Relaxed structures: TaFe4Al3

Films of TaFe4Al3 with (110) faces were cut to different thicknesses. Each has the bulk's composition, and bare surfaces. The in-plane lattice was held at the bulk's, and all atoms relaxed.

TaFe4Al3 (P4/mmm), spin-polarized, relaxed in PBEsol:
{"group": "P4/mmm", "cell": {"a": 2.919, "c": 11.386}, "sites": [["Al", "1b", 0, 0, 0.5], ["Al", "2g", 0, 0, 0.2572], ["Fe", "2h", 0.5, 0.5, 0.1291], ["Fe", "2h", 0.5, 0.5, 0.3793], ["Ta", "1a", 0, 0, 0]]}

The (110) surface of TaFe4Al3 (P4/mmm), 4.1 Å film, spin-polarized, relaxed in r2SCAN:
16
Lattice="11.1645 0 0 0 4.2683 0 0 0 15.0646" pbc="T T F"
Al 5.582 2.134 6.026
Al 2.86 2.134 6.06
Al 8.304 2.134 6.06
Ta 0 2.134 6.375
Fe 1.54 0 6.723
Fe 9.624 0 6.723
Fe 4.281 0 6.765
Fe 6.884 0 6.765
Fe 1.54 2.134 8.341
Fe 4.281 2.134 8.3
Fe 6.884 2.134 8.3
Fe 9.624 2.134 8.341
Ta 0 0 8.689
Al 2.86 0 9.005
Al 5.582 0 9.039
Al 8.304 0 9.005

The (110) surface of TaFe4Al3 (P4/mmm), 4.1 Å film, spin-polarized, relaxed in PBEsol:
16
Lattice="11.3862 0 0 0 4.1278 0 0 0 15.0646" pbc="T T F"
Al 5.693 2.064 6.117
Al 2.866 2.064 6.211
Al 8.52 2.064 6.211
Ta 0 2.064 6.393
Fe 1.474 0 6.716
Fe 9.912 0 6.716
Fe 4.352 0 6.802
Fe 7.034 0 6.802
Fe 1.474 2.064 8.348
Fe 4.352 2.064 8.263
Fe 7.034 2.064 8.263
Fe 9.912 2.064 8.348
Ta 0 0 8.671
Al 2.866 0 8.853
Al 5.693 0 8.947
Al 8.52 0 8.853

The (110) surface of TaFe4Al3 (P4/mmm), 6.2 Å film, spin-polarized, relaxed in r2SCAN:
24
Lattice="11.1645 0 0 0 4.2683 0 0 0 17.1293" pbc="T T F"
Al 2.822 2.134 6.23
Al 5.582 2.134 6.224
Al 8.342 2.134 6.23
Ta 0 2.134 6.39
Fe 1.512 0 6.452
Fe 4.211 0 6.514
Fe 6.954 0 6.514
Fe 9.652 0 6.452
Ta 0 0 8.565
Al 2.774 0 8.565
Al 5.582 0 8.565
Al 8.391 0 8.565
Fe 1.41 2.134 8.565
Fe 4.176 2.134 8.565
Fe 6.988 2.134 8.565
Fe 9.754 2.134 8.565
Fe 4.211 0 10.616
Fe 6.954 0 10.616
Fe 1.512 0 10.678
Fe 9.652 0 10.678
Ta 0 2.134 10.74
Al 2.822 2.134 10.899
Al 5.582 2.134 10.905
Al 8.342 2.134 10.899

The (110) surface of TaFe4Al3 (P4/mmm), 6.2 Å film, spin-polarized, relaxed in PBEsol:
24
Lattice="11.3862 0 0 0 4.1278 0 0 0 17.1293" pbc="T T F"
Ta 0 2.064 6.38
Al 2.857 2.064 6.39
Al 5.693 2.064 6.433
Al 8.53 2.064 6.39
Fe 1.5 0 6.585
Fe 4.297 0 6.586
Fe 7.09 0 6.586
Fe 9.886 0 6.585
Ta 0 0 8.565
Al 2.867 0 8.565
Al 5.693 0 8.565
Al 8.52 0 8.565
Fe 1.404 2.064 8.565
Fe 4.259 2.064 8.565
Fe 7.127 2.064 8.565
Fe 9.982 2.064 8.565
Fe 1.5 0 10.545
Fe 4.297 0 10.543
Fe 7.09 0 10.543
Fe 9.886 0 10.545
Ta 0 2.064 10.749
Al 2.857 2.064 10.739
Al 5.693 2.064 10.696
Al 8.53 2.064 10.739

The (110) surface of TaFe4Al3 (P4/mmm), 8.3 Å film, spin-polarized, relaxed in r2SCAN:
32
Lattice="11.1645 0 0 0 4.2683 0 0 0 19.1939" pbc="T T F"
Al 5.582 2.134 5.84
Al 2.833 2.134 5.954
Al 8.332 2.134 5.954
Ta 0 2.134 6.272
Fe 1.595 0 6.525
Fe 9.57 0 6.525
Fe 4.259 0 6.559
Fe 6.906 0 6.559
Fe 4.309 2.134 8.097
Fe 6.855 2.134 8.097
Fe 1.491 2.134 8.303
Fe 9.674 2.134 8.303
Ta 0 0 8.511
Al 2.868 0 8.729
Al 8.296 0 8.729
Al 5.582 0 8.794
Al 5.582 2.134 10.4
Al 2.868 2.134 10.465
Al 8.296 2.134 10.465
Ta 0 2.134 10.682
Fe 1.491 0 10.891
Fe 9.674 0 10.891
Fe 4.309 0 11.097
Fe 6.855 0 11.097
Fe 4.259 2.134 12.635
Fe 6.906 2.134 12.635
Fe 1.595 2.134 12.669
Fe 9.57 2.134 12.669
Ta 0 0 12.921
Al 2.833 0 13.24
Al 8.332 0 13.24
Al 5.582 0 13.354

The (110) surface of TaFe4Al3 (P4/mmm), 8.3 Å film, spin-polarized, relaxed in PBEsol:
32
Lattice="11.3862 0 0 0 4.1278 0 0 0 19.1939" pbc="T T F"
Ta 0 2.064 6.344
Al 2.843 2.064 6.309
Al 5.693 2.064 6.323
Al 8.544 2.064 6.309
Fe 1.526 0 6.597
Fe 9.86 0 6.597
Fe 4.293 0 6.725
Fe 7.094 0 6.725
Fe 4.262 2.064 8.395
Fe 7.124 2.064 8.395
Ta 0 0 8.518
Fe 1.428 2.064 8.492
Fe 9.958 2.064 8.492
Al 2.856 0 8.686
Al 5.693 0 8.748
Al 8.53 0 8.686
Al 5.693 2.064 10.445
Al 2.856 2.064 10.508
Al 8.53 2.064 10.508
Fe 1.428 0 10.702
Fe 9.958 0 10.702
Ta 0 2.064 10.676
Fe 4.262 0 10.799
Fe 7.124 0 10.799
Fe 4.293 2.064 12.469
Fe 7.094 2.064 12.469
Fe 1.526 2.064 12.597
Fe 9.86 2.064 12.597
Ta 0 0 12.85
Al 2.843 0 12.885
Al 5.693 0 12.87
Al 8.544 0 12.885

The (110) surface of TaFe4Al3 (P4/mmm), 10.3 Å film, spin-polarized, relaxed in r2SCAN (doubtful):
40
Lattice="11.1645 0 0 0 4.2683 0 0 0 21.2586" pbc="T T F"
Al 5.582 2.134 5.955
Al 2.808 2.134 6.127
Al 8.356 2.134 6.127
Ta 0 2.134 6.325
Fe 1.553 0 6.486
Fe 4.252 0 6.547
Fe 6.912 0 6.547
Fe 9.611 0 6.486
Fe 4.294 2.134 8.249
Fe 6.87 2.134 8.249
Ta 0 0 8.459
Fe 1.457 2.134 8.453
Fe 9.708 2.134 8.453
Al 2.83 0 8.628
Al 8.335 0 8.628
Al 5.582 0 8.694
Fe 1.447 0 10.629
Fe 4.229 0 10.629
Fe 6.935 0 10.629
Fe 9.717 0 10.629
Ta 0 2.134 10.629
Al 2.869 2.134 10.629
Al 5.582 2.134 10.629
Al 8.295 2.134 10.629
Al 2.83 0 12.63
Al 5.582 0 12.565
Al 8.335 0 12.63
Ta 0 0 12.8
Fe 1.457 2.134 12.806
Fe 9.708 2.134 12.806
Fe 4.294 2.134 13.01
Fe 6.87 2.134 13.01
Fe 4.252 0 14.712
Fe 6.912 0 14.712
Fe 1.553 0 14.773
Fe 9.611 0 14.773
Ta 0 2.134 14.934
Al 2.808 2.134 15.132
Al 8.356 2.134 15.132
Al 5.582 2.134 15.303

The (110) surface of TaFe4Al3 (P4/mmm), 10.3 Å film, spin-polarized, relaxed in PBEsol:
40
Lattice="11.3862 0 0 0 4.1278 0 0 0 21.2586" pbc="T T F"
Ta 0 2.064 6.341
Al 2.848 2.064 6.321
Al 5.693 2.064 6.333
Al 8.538 2.064 6.321
Fe 1.527 0 6.589
Fe 9.859 0 6.589
Fe 4.294 0 6.725
Fe 7.092 0 6.725
Fe 4.277 2.064 8.421
Fe 7.109 2.064 8.421
Ta 0 0 8.488
Fe 1.438 2.064 8.508
Fe 9.948 2.064 8.508
Al 2.853 0 8.668
Al 5.693 0 8.734
Al 8.534 0 8.668
Fe 1.437 0 10.629
Fe 4.261 0 10.629
Fe 7.125 0 10.629
Fe 9.949 0 10.629
Ta 0 2.064 10.629
Al 2.915 2.064 10.629
Al 5.693 2.064 10.629
Al 8.471 2.064 10.629
Al 5.693 0 12.524
Al 2.853 0 12.591
Al 8.534 0 12.591
Ta 0 0 12.771
Fe 1.438 2.064 12.751
Fe 4.277 2.064 12.838
Fe 7.109 2.064 12.838
Fe 9.948 2.064 12.751
Fe 4.294 0 14.534
Fe 7.092 0 14.534
Fe 1.527 0 14.669
Fe 9.859 0 14.669
Ta 0 2.064 14.918
Al 2.848 2.064 14.938
Al 5.693 2.064 14.926
Al 8.538 2.064 14.938
